Magnetic moments of Ba6Gd2Al4O15 (C2)

The starting structure is that of Sr6Y2Al4O15 (C2), with Y replaced by Gd, and Sr replaced by Ba.

Method
VASP relaxed the atoms and the lattice in PBE+U, with PBE PAW potentials (O, Al, Ba_sv_GW, Gd), a 520 eV cutoff, Gaussian smearing of 0.05 eV, U = 6 eV on Gd f and 4×4×3 k-points along the computed cell's own vectors. The spins are collinear and spin–orbit coupling is left out, so no moment has an orbital part. An atom's moment is the part within a sphere round it, so the atoms' moments needn't add up to the cell's. In a test, a search of spin orders like the one below ended with antiparallel spins for three in four known antiferromagnets, and with parallel ones for seven in eight ferromagnets.

Computing times, on virtual CPUs of a shared Intel Xeon server
Method | k-points | Work | Runs | Total CPU time
PBE+U (VASP) | 4×4×3 | 1 cell of 27 atoms, relaxed | 3 | 5.4 h
A total includes any relaxation, mostly from another method's geometry, and further runs for band edges, spin states, other properties or references, whose cells and meshes can differ.

The PBE+U formation energy is against the pure elements, each relaxed by the same method. It includes the fitted corrections of Wang et al. (2021) that the Materials Project uses: −0.687 eV for each O. In a test on known compounds, such values lay typically 0.05 eV per atom from measured enthalpies, and over 0.18 in one case of ten. It doesn't show whether the crystal is stable against other compounds.

Structure
The crystal is monoclinic (C2). Its 27-atom cell in JSON:
{"lattice_angstrom": [[9.2602, -2.9945, -0.0615], [9.2602, 2.9945, -0.0615], [-0.1453, 0.0, 7.9509]], "species": ["O", "O", "O", "O", "O", "O", "O", "O", "O", "O", "O", "O", "O", "O", "O", "Al", "Al", "Al", "Al", "Ba", "Ba", "Ba", "Ba", "Ba", "Ba", "Gd", "Gd"], "fractional": [[0.8479, 0.8684, 0.0575], [0.1316, 0.1521, 0.9425], [0.4973, 0.0088, 0.2383], [0.9912, 0.5027, 0.7617], [0.975, 0.5188, 0.2321], [0.4812, 0.025, 0.7679], [0.3797, 0.7847, 0.2463], [0.2153, 0.6203, 0.7537], [0.8322, 0.2848, 0.2733], [0.7152, 0.1678, 0.7267], [0.364, 0.5065, 0.3071], [0.4935, 0.636, 0.6929], [0.8402, 0.8465, 0.4588], [0.1535, 0.1598, 0.5412], [0.5387, 0.4613, 0.0], [0.7999, 0.8146, 0.2472], [0.1854, 0.2001, 0.7528], [0.5321, 0.5008, 0.2208], [0.4992, 0.4679, 0.7792], [0.6681, 0.6652, 0.5009], [0.3348, 0.3319, 0.4991], [0.6459, 0.6736, 0.9679], [0.3264, 0.3541, 0.0321], [0.0152, 0.9848, 0.0], [0.0719, 0.9281, 0.5], [0.8365, 0.8427, 0.7528], [0.1573, 0.1635, 0.2472]]}

Spin moments in μB, in the same order of atoms:
PBE+U: −0.01 −0.01 −0.01 −0.01 −0.01 −0.01 −0.01 −0.01 −0.01 −0.01 0.00 0.00 −0.01 −0.01 0.00 0.00 0.00 0.00 0.00 0.00 0.00 0.00 0.00 0.00 0.00 6.84 6.84

Results
Property | Method and value
Net spin moment of the 27-atom cell | PBE+U gives 14.00 μB
Formation energy | PBE+U gives −3.418 eV/atom
Volume | PBE+U gives 16.33 Å³ per atom

In PBE+U the state given has parallel spins, and a gap at the computed k-points. Its spins started with sizes of 7 μB on Gd. The crystal was first relaxed from a start with parallel spins, and one other pattern of signs was then tried at that geometry. The first state is the one given. The other had antiparallel spins that cancel, and lay within 1 meV per atom of Gd of it, above or below. So small a difference leaves the true order open. The relaxation kept the symmetry of the atoms and their starting spins. Any distortions of under 0.02 Å were then averaged out.